Computed properties of Mg2Hf2Mn (I4/mmm)

This crystal was modelled from Mg2Hf2Ti (I4/mmm) by replacing Ti by Mn.

r2SCAN: meta-GGA DFT (VASP), gave the structure
PBEsol: plane-wave DFT (VASP), relaxed for itself
PET-OMat-S: machine-learned potential, relaxed for itself

Computing times, on virtual CPUs of a shared Intel Xeon server
Method | k-points | One run
r2SCAN (VASP) | 11×11×11 | not given
PBEsol (VASP) | 11×11×11 | not given
v2-sregTM (VASP) | 11×11×11 | not given
PET-OMat-S | n/a | under 1 s on 1 CPU
PBEsol+DMFT (w2dynamics) | 12×12×12 | 5.5 min on 8 CPUs
One run is the wall time to compute the 5-atom cell from scratch, at fixed geometry with those k-points, plus any analysis of its bands, orbitals and charges, which differs between methods. DMFT's k-points and times are for primitive cells, which can have fewer atoms, and one run covers its bands and all the iterations of its loop.

The properties listed below are for a state with no moment on Mn. The formation energy's elemental references include antiferromagnetic fcc Mn. The density of states is a broadened average over interpolated bands, and can be 20% or more from the value at the Fermi level itself.

The crystal is tetragonal (I4/mmm). Its primitive cell in fractional coordinates:
a, b, c = 3.109, 3.109, 10.411 Å; α, β, γ = 98.59°, 81.41°, 90°
Mg 0.1946 0.8054 0.6108
Mg 0.8054 0.1946 0.3892
Mn 0 0 0
Hf 0.425 0.575 0.15
Hf 0.575 0.425 0.85

Formation energy (eV/atom): r2SCAN gives 0.042, PBEsol gives −0.036, PET-OMat-S gives −0.041
Volume per atom (Å³): r2SCAN gives 19.68, PBEsol gives 19.36, PET-OMat-S gives 19.83
Bulk modulus (GPa): PET-OMat-S gives 69
Density of states at E_F (states/eV per atom): r2SCAN gives 0.58, PBEsol gives 0.62

It has no band gap in r2SCAN, and the states at the Fermi level are mainly Hf d and Mn d. With 15×15×15 k-points in place of 11×11×11, r2SCAN gives a density of states at E_F of 0.63 states/eV per atom. Dynamical mean-field theory (PBEsol+DMFT in w2dynamics; U = 6 eV and J = 0.76 eV on Mn d) describes the paramagnet at 600 K. Such results depend on U and J. The paramagnet is a Fermi liquid. It has a mass enhancement of 1.1 and no large unscreened d moment.

At 0 K, PET-OMat-S finds no imaginary vibration in a supercell of 80 atoms. In r2SCAN it is unstable against its elements.